Relaxed structures: Au5Cu

In Au5Cu, one Au atom in 30 (next to 9 Au and 3 Cu) was replaced by Li, Zn or Ag. All runs used one cell of 36 atoms, in which the atoms and the lattice relaxed.

Au5Cu (P-62m), relaxed in HSE06:
{"group": "P-62m", "cell": {"a": 4.979, "c": 4.713}, "sites": [["Au", "2c", "1/3", "2/3", 0], ["Au", "3g", 0, 0.3269, 0.5], ["Cu", "1a", 0, 0, 0]]}

Li substituting for Au (next to 9 Au and 3 Cu) in Au5Cu (P-62m), 1 in 30, relaxed in r2SCAN:
{"group": "P-6", "cell": {"a": 8.572, "c": 9.398}, "sites": [["Au", "1b", 0, 0, 0.5], ["Au", "1c", "1/3", "2/3", 0], ["Au", "1d", "1/3", "2/3", 0.5], ["Au", "1e", "2/3", "1/3", 0], ["Au", "1f", "2/3", "1/3", 0.5], ["Au", "3j", 0.0016, 0.323, 0], ["Au", "3k", 0.3329, 0.0015, 0.5], ["Au", "6l", 0.2172, 0.7758, 0.2497], ["Au", "6l", 0.2217, 0.1163, 0.2442], ["Au", "6l", 0.551, 0.4427, 0.249], ["Cu", "3j", 0.338, 0.337, 0], ["Cu", "3k", 0.0011, 0.666, 0.5], ["Li", "1a", 0, 0, 0]]}

Li substituting for Au (next to 9 Au and 3 Cu) in Au5Cu (P-62m), 1 in 30, relaxed in PBEsol:
{"group": "P-6", "cell": {"a": 8.476, "c": 9.328}, "sites": [["Au", "1b", 0, 0, 0.5], ["Au", "1c", "1/3", "2/3", 0], ["Au", "1d", "1/3", "2/3", 0.5], ["Au", "1e", "2/3", "1/3", 0], ["Au", "1f", "2/3", "1/3", 0.5], ["Au", "3j", 0.001, 0.6769, 0], ["Au", "3k", 0.3328, 0.3318, 0.5], ["Au", "6l", 0.218, 0.4417, 0.2496], ["Au", "6l", 0.222, 0.1063, 0.245], ["Au", "6l", 0.5519, 0.1086, 0.2491], ["Cu", "3j", 0.3375, 0.0007, 0], ["Cu", "3k", 0.0006, 0.3347, 0.5], ["Li", "1a", 0, 0, 0]]}

Li substituting for Au (next to 9 Au and 3 Cu) in Au5Cu (P-62m), 1 in 30, relaxed in r2SCAN+rVV10:
{"group": "P-6", "cell": {"a": 8.518, "c": 9.351}, "sites": [["Au", "1b", 0, 0, 0.5], ["Au", "1c", "1/3", "2/3", 0], ["Au", "1d", "1/3", "2/3", 0.5], ["Au", "1e", "2/3", "1/3", 0], ["Au", "1f", "2/3", "1/3", 0.5], ["Au", "3j", 0.0018, 0.6787, 0], ["Au", "3k", 0.333, 0.3314, 0.5], ["Au", "6l", 0.2175, 0.4416, 0.2499], ["Au", "6l", 0.2218, 0.1056, 0.2443], ["Au", "6l", 0.5513, 0.1084, 0.2489], ["Cu", "3j", 0.3376, 0.0007, 0], ["Cu", "3k", 0.0008, 0.3348, 0.5], ["Li", "1a", 0, 0, 0]]}

Li substituting for Au (next to 9 Au and 3 Cu) in Au5Cu (P-62m), 1 in 30, relaxed in HSE06:
{"group": "P-6", "cell": {"a": 8.613, "c": 9.386}, "sites": [["Au", "1b", 0, 0, 0.5], ["Au", "1c", "1/3", "2/3", 0], ["Au", "1d", "1/3", "2/3", 0.5], ["Au", "1e", "2/3", "1/3", 0], ["Au", "1f", "2/3", "1/3", 0.5], ["Au", "3j", 0.0005, 0.3242, 0], ["Au", "3k", 0.3332, 0.0006, 0.5], ["Au", "6l", 0.218, 0.7764, 0.2494], ["Au", "6l", 0.2217, 0.1156, 0.2457], ["Au", "6l", 0.552, 0.4433, 0.2492], ["Cu", "3j", 0.3375, 0.3371, 0], ["Cu", "3k", 0.001, 0.6658, 0.5], ["Li", "1a", 0, 0, 0]]}

Zn substituting for Au (next to 9 Au and 3 Cu) in Au5Cu (P-62m), 1 in 30, relaxed in r2SCAN:
{"group": "P-6", "cell": {"a": 8.579, "c": 9.387}, "sites": [["Au", "1b", 0, 0, 0.5], ["Au", "1c", "1/3", "2/3", 0], ["Au", "1d", "1/3", "2/3", 0.5], ["Au", "1e", "2/3", "1/3", 0], ["Au", "1f", "2/3", "1/3", 0.5], ["Au", "3j", 0.0033, 0.6811, 0], ["Au", "3k", 0.3331, 0.3301, 0.5], ["Au", "6l", 0.2177, 0.4424, 0.2511], ["Au", "6l", 0.2222, 0.1049, 0.2441], ["Au", "6l", 0.5513, 0.1083, 0.2483], ["Cu", "3j", 0.3375, 0.0003, 0], ["Cu", "3k", 0.333, 0.0003, 0.5], ["Zn", "1a", 0, 0, 0]]}

Zn substituting for Au (next to 9 Au and 3 Cu) in Au5Cu (P-62m), 1 in 30, relaxed in PBEsol:
{"group": "P-6", "cell": {"a": 8.483, "c": 9.324}, "sites": [["Au", "1b", 0, 0, 0.5], ["Au", "1c", "1/3", "2/3", 0], ["Au", "1d", "1/3", "2/3", 0.5], ["Au", "1e", "2/3", "1/3", 0], ["Au", "1f", "2/3", "1/3", 0.5], ["Au", "3j", 0.0019, 0.6783, 0], ["Au", "3k", 0.3329, 0.3311, 0.5], ["Au", "6l", 0.2183, 0.4426, 0.2505], ["Au", "6l", 0.2223, 0.106, 0.2452], ["Au", "6l", 0.552, 0.1087, 0.2488], ["Cu", "3j", 0.3369, 0.0002, 0], ["Cu", "3k", 0, 0.3332, 0.5], ["Zn", "1a", 0, 0, 0]]}

Zn substituting for Au (next to 9 Au and 3 Cu) in Au5Cu (P-62m), 1 in 30, relaxed in r2SCAN+rVV10:
{"group": "P-6", "cell": {"a": 8.529, "c": 9.335}, "sites": [["Au", "1b", 0, 0, 0.5], ["Au", "1c", "1/3", "2/3", 0], ["Au", "1d", "1/3", "2/3", 0.5], ["Au", "1e", "2/3", "1/3", 0], ["Au", "1f", "2/3", "1/3", 0.5], ["Au", "3j", 0.003, 0.3228, 0], ["Au", "3k", 0.333, 0.0028, 0.5], ["Au", "6l", 0.2179, 0.7754, 0.251], ["Au", "6l", 0.2222, 0.117, 0.2443], ["Au", "6l", 0.5514, 0.4431, 0.2485], ["Cu", "3j", 0.3372, 0.3371, 0], ["Cu", "3k", 0.3332, 0.333, 0.5], ["Zn", "1a", 0, 0, 0]]}

Zn substituting for Au (next to 9 Au and 3 Cu) in Au5Cu (P-62m), 1 in 30, relaxed in HSE06:
{"group": "P-6", "cell": {"a": 8.61, "c": 9.4}, "sites": [["Au", "1b", 0, 0, 0.5], ["Au", "1c", "1/3", "2/3", 0], ["Au", "1d", "1/3", "2/3", 0.5], ["Au", "1e", "2/3", "1/3", 0], ["Au", "1f", "2/3", "1/3", 0.5], ["Au", "3j", 0.0018, 0.3238, 0], ["Au", "3k", 0.3331, 0.0022, 0.5], ["Au", "6l", 0.2185, 0.7758, 0.2505], ["Au", "6l", 0.2219, 0.1161, 0.2449], ["Au", "6l", 0.5522, 0.4434, 0.2488], ["Cu", "3j", 0.3375, 0.3375, 0], ["Cu", "3k", 0.3334, 0.3331, 0.5], ["Zn", "1a", 0, 0, 0]]}

Ag substituting for Au (next to 9 Au and 3 Cu) in Au5Cu (P-62m), 1 in 30, relaxed in r2SCAN:
{"group": "P-6", "cell": {"a": 8.591, "c": 9.415}, "sites": [["Ag", "1a", 0, 0, 0], ["Au", "1b", 0, 0, 0.5], ["Au", "1c", "1/3", "2/3", 0], ["Au", "1d", "1/3", "2/3", 0.5], ["Au", "1e", "2/3", "1/3", 0], ["Au", "1f", "2/3", "1/3", 0.5], ["Au", "3j", 0.3314, 0.3311, 0], ["Au", "3k", 0.0002, 0.6668, 0.5], ["Au", "6l", 0.2168, 0.4414, 0.2494], ["Au", "6l", 0.2244, 0.108, 0.2491], ["Au", "6l", 0.5505, 0.1084, 0.2501], ["Cu", "3j", 0.3365, 0.0005, 0], ["Cu", "3k", 0.0009, 0.3345, 0.5]]}

Ag substituting for Au (next to 9 Au and 3 Cu) in Au5Cu (P-62m), 1 in 30, relaxed in PBEsol:
{"group": "P-6", "cell": {"a": 8.491, "c": 9.351}, "sites": [["Ag", "1a", 0, 0, 0], ["Au", "1b", 0, 0, 0.5], ["Au", "1c", "1/3", "2/3", 0], ["Au", "1d", "1/3", "2/3", 0.5], ["Au", "1e", "2/3", "1/3", 0], ["Au", "1f", "2/3", "1/3", 0.5], ["Au", "3j", 0.3318, 0.0002, 0], ["Au", "3k", 0.0001, 0.3333, 0.5], ["Au", "6l", 0.2178, 0.7758, 0.2496], ["Au", "6l", 0.224, 0.1154, 0.2491], ["Au", "6l", 0.5513, 0.4425, 0.25], ["Cu", "3j", 0.3356, 0.3353, 0], ["Cu", "3k", 0.0004, 0.6663, 0.5]]}

Ag substituting for Au (next to 9 Au and 3 Cu) in Au5Cu (P-62m), 1 in 30, relaxed in r2SCAN+rVV10:
{"group": "P-6", "cell": {"a": 8.539, "c": 9.364}, "sites": [["Ag", "1a", 0, 0, 0], ["Au", "1b", 0, 0, 0.5], ["Au", "1c", "1/3", "2/3", 0], ["Au", "1d", "1/3", "2/3", 0.5], ["Au", "1e", "2/3", "1/3", 0], ["Au", "1f", "2/3", "1/3", 0.5], ["Au", "3j", 0.3314, 0.3312, 0], ["Au", "3k", 0.0001, 0.6668, 0.5], ["Au", "6l", 0.2171, 0.4416, 0.2495], ["Au", "6l", 0.2243, 0.1081, 0.2491], ["Au", "6l", 0.5507, 0.1085, 0.25], ["Cu", "3j", 0.3361, 0.0004, 0], ["Cu", "3k", 0.0007, 0.3343, 0.5]]}

Ag substituting for Au (next to 9 Au and 3 Cu) in Au5Cu (P-62m), 1 in 30, relaxed in HSE06:
{"group": "P-6", "cell": {"a": 8.628, "c": 9.414}, "sites": [["Ag", "1a", 0, 0, 0], ["Au", "1b", 0, 0, 0.5], ["Au", "1c", "1/3", "2/3", 0], ["Au", "1d", "1/3", "2/3", 0.5], ["Au", "1e", "2/3", "1/3", 0], ["Au", "1f", "2/3", "1/3", 0.5], ["Au", "3j", 0.3323, 0.0005, 0], ["Au", "3k", 0.0005, 0.3339, 0.5], ["Au", "6l", 0.2177, 0.7759, 0.2494], ["Au", "6l", 0.2242, 0.1155, 0.2498], ["Au", "6l", 0.5514, 0.4425, 0.2501], ["Cu", "3j", 0.3361, 0.3357, 0], ["Cu", "3k", 0.0008, 0.6664, 0.5]]}
